Crystal record: W2Fe6SiGe3 (I4mm)

W2Fe6SiGe3 was modelled from WRu3Si2 (P4/mmm) by replacing 75% of the Si by Ge in an ordered pattern, then replacing Ru by Fe.

How was it computed?
r2SCAN: meta-GGA DFT (VASP), gave the structure
PBEsol: plane-wave DFT (VASP), relaxed for itself
MACE-MPA-0: machine-learned potential, relaxed for itself

Computing times, on virtual CPUs of a shared Intel Xeon server
Method | k-points | One run
r2SCAN (VASP) | 8×8×8 | 4.6 min on 8 CPUs
PBEsol (VASP) | 8×8×8 | 3.6 min on 4 CPUs
MACE-MPA-0 | n/a | under 1 s on 1 CPU
One run is the wall time to compute the 12-atom cell from scratch, at fixed geometry with those k-points, plus any analysis of its bands, orbitals and charges, which differs between methods.

The properties listed below are for a state with no moment on Fe. The density of states is a broadened average over interpolated bands, and can be 20% or more from the value at the Fermi level itself. A review of the runs doubts the formation energy from r2SCAN (VASP), as a missing or small moment may come from starting with too little spin, or none.

Where are the atoms?
data_W2Fe6SiGe3
_symmetry_space_group_name_H-M 'I4mm'
_symmetry_Int_Tables_number 107
_cell_length_a 3.929
_cell_length_b 3.929
_cell_length_c 18.241
_cell_angle_alpha 90
_cell_angle_beta 90
_cell_angle_gamma 90
loop_
_atom_site_label
_atom_site_fract_x
_atom_site_fract_y
_atom_site_fract_z
Ge1 0 0 0.1706
Ge2 0 0 0.6716
Ge3 0 0 0.3296
Si1 0 0 0.8298
Fe1 0 0.5 0.2518
Fe2 0 0.5 0.0956
Fe3 0 0.5 0.4027
W1 0 0 0.9979
W2 0 0 0.5001

What is known of its stability?
At 0 K, MACE-MPA-0 finds no imaginary vibration in a supercell of 48 atoms. In r2SCAN it is unstable against its elements.

What does the calculation predict?
Property | Method and value
Formation energy (eV/atom) | r2SCAN gives 0.216, PBEsol gives −0.157, MACE-MPA-0 gives −0.048
Volume per atom (Å³) | r2SCAN gives 11.74, PBEsol gives 11.69, MACE-MPA-0 gives 11.80
Bulk modulus (GPa) | MACE-MPA-0 gives 219
Density of states within 0.4 eV of E_F (states/eV per atom) | r2SCAN gives 0.54, PBEsol gives 0.67

It has no band gap in r2SCAN, and the states at the Fermi level are mainly Fe d.